Computed properties of Ga2S2Te (I4/mmm)

Ga2S2Te was derived from In2S2Te (I4/mmm; itself made from Bi2O2Se by substitution) by replacing In by Ga.

We optimised the atoms and lattice with plane-wave PBEsol in GPAW, keeping the symmetry. For comparison we relaxed it with the machine-learned potential PET-MAD-S 1.6.

Computing times, on virtual CPUs of a shared server
Method | k-points | One run
PBEsol (GPAW) | 8×8×8 | 50 s on 2 CPUs
PET-MAD-S 1.6 | n/a | under 1 s on 1 CPU
One run is the wall time to compute the 5-atom cell from scratch, at fixed geometry with those k-points, plus any analysis of its bands, orbitals and charges, which differs between methods.

A machine-learned potential finds that this structure, once disturbed, distorts and gains at least 199 meV per atom. The density of states is a broadened average over interpolated bands, and can be 20% or more from the value at the Fermi level itself. The formation energy's elemental references include the S8 molecule.

The crystal is tetragonal (I4/mmm). Its primitive cell in POSCAR format:
Ga2S2Te
1.0
0 -4.5742 0
-4.5742 0 0
2.2871 -2.2871 -4.581
S Ga Te
2 2 1
Direct
0.25 0.25 0.5
0.75 0.75 0.5
0.3626 0.6374 0.2749
0.6374 0.3626 0.7251
0 0 0

Method | Formation energy (eV/atom) | Volume per atom (Å³) | Density of states at E_F (states/eV per atom)
PBEsol | −0.129 | 19.17 | 0.64
PET-MAD-S 1.6 | −0.075 | 20.07 | n/a

It has no band gap in PBEsol, and the states at the Fermi level are mainly Te p and S p.

At 0 K, PET-MAD-S 1.6 finds it unstable against strain.